Relaxed structures: AlGa3O4

In AlGa3O4, every O atom was replaced by S or Se. Each began in the structure of AlGa3O4, and the atoms and the lattice relaxed within its symmetry.

AlGa3O4 (C2), relaxed in LDA (GPAW):
{"group": "C2", "cell": {"a": 5.07, "b": 8.228, "c": 5.072, "beta": 98.89}, "sites": [["Al", "2b", 0, 0.6676, 0.5], ["Ga", "2a", 0, 0.1407, 0], ["Ga", "2a", 0, 0.85, 0], ["Ga", "2b", 0, 0.3637, 0.5], ["O", "4c", 0.2451, 0.7207, 0.2611], ["O", "4c", 0.2483, 0.7683, 0.7527]]}

AlGa3O4 (C2), relaxed in r2SCAN+D4 (our DFT code):
{"group": "C2", "cell": {"a": 5.084, "b": 8.209, "c": 5.087, "beta": 99.99}, "sites": [["Al", "2b", 0, 0.6686, 0.5], ["Ga", "2a", 0, 0.1407, 0], ["Ga", "2a", 0, 0.848, 0], ["Ga", "2b", 0, 0.363, 0.5], ["O", "4c", 0.2438, 0.7219, 0.2651], ["O", "4c", 0.2499, 0.7679, 0.7582]]}

AlGa3S4 (C2), unstable to distortion according to a learned potential, relaxed in PBEsol (our DFT code):
{"group": "C2", "cell": {"a": 6.375, "b": 8.646, "c": 6.378, "beta": 110.66}, "sites": [["Al", "2b", 0, 0.6563, 0.5], ["Ga", "2a", 0, 0.1343, 0], ["Ga", "2a", 0, 0.8504, 0], ["Ga", "2b", 0, 0.3656, 0.5], ["S", "4c", 0.2443, 0.309, 0.2395], ["S", "4c", 0.2468, 0.6878, 0.2619]]}

AlGa3S4 (C2), unstable to distortion according to a learned potential, relaxed in LDA (GPAW):
{"group": "C2", "cell": {"a": 6.313, "b": 8.589, "c": 6.315, "beta": 110.41}, "sites": [["Al", "2b", 0, 0.6564, 0.5], ["Ga", "2a", 0, 0.1344, 0], ["Ga", "2a", 0, 0.8509, 0], ["Ga", "2b", 0, 0.3658, 0.5], ["S", "4c", 0.2455, 0.3112, 0.241], ["S", "4c", 0.2479, 0.6851, 0.2611]]}

AlGa3S4 (C2), unstable to distortion according to a learned potential, relaxed in HSE06 (our DFT code):
{"group": "C2", "cell": {"a": 6.454, "b": 8.709, "c": 6.456, "beta": 110.89}, "sites": [["Al", "2b", 0, 0.6566, 0.5], ["Ga", "2a", 0, 0.1338, 0], ["Ga", "2a", 0, 0.8503, 0], ["Ga", "2b", 0, 0.3663, 0.5], ["S", "4c", 0.2444, 0.3038, 0.2389], ["S", "4c", 0.2454, 0.6928, 0.2634]]}

AlGa3Se4 (C2), unstable to distortion according to a learned potential, relaxed in PBEsol (our DFT code):
{"group": "C2", "cell": {"a": 6.716, "b": 8.898, "c": 6.721, "beta": 110.87}, "sites": [["Al", "2b", 0, 0.6521, 0.5], ["Ga", "2a", 0, 0.1312, 0], ["Ga", "2a", 0, 0.8535, 0], ["Ga", "2b", 0, 0.3684, 0.5], ["Se", "4c", 0.2439, 0.3122, 0.2399], ["Se", "4c", 0.2484, 0.6852, 0.2609]]}

AlGa3Se4 (C2), unstable to distortion according to a learned potential, relaxed in LDA (GPAW):
{"group": "C2", "cell": {"a": 6.645, "b": 8.832, "c": 6.649, "beta": 110.7}, "sites": [["Al", "2b", 0, 0.6519, 0.5], ["Ga", "2a", 0, 0.1315, 0], ["Ga", "2a", 0, 0.8539, 0], ["Ga", "2b", 0, 0.3681, 0.5], ["Se", "4c", 0.2447, 0.314, 0.2409], ["Se", "4c", 0.2491, 0.6832, 0.26]]}

AlGa3Se4 (C2), unstable to distortion according to a learned potential, relaxed in r2SCAN+D4 (our DFT code):
{"group": "C2", "cell": {"a": 6.759, "b": 8.902, "c": 6.764, "beta": 111.35}, "sites": [["Al", "2b", 0, 0.6522, 0.5], ["Ga", "2a", 0, 0.1305, 0], ["Ga", "2a", 0, 0.8538, 0], ["Ga", "2b", 0, 0.3693, 0.5], ["Se", "4c", 0.2439, 0.3092, 0.2391], ["Se", "4c", 0.2476, 0.688, 0.2619]]}

AlGa3Se4 (C2), unstable to distortion according to a learned potential, relaxed in HSE06 (our DFT code):
{"group": "C2", "cell": {"a": 6.806, "b": 8.964, "c": 6.81, "beta": 111.26}, "sites": [["Al", "2b", 0, 0.6523, 0.5], ["Ga", "2a", 0, 0.1307, 0], ["Ga", "2a", 0, 0.8535, 0], ["Ga", "2b", 0, 0.3692, 0.5], ["Se", "4c", 0.2441, 0.3069, 0.2394], ["Se", "4c", 0.2469, 0.6903, 0.2622]]}
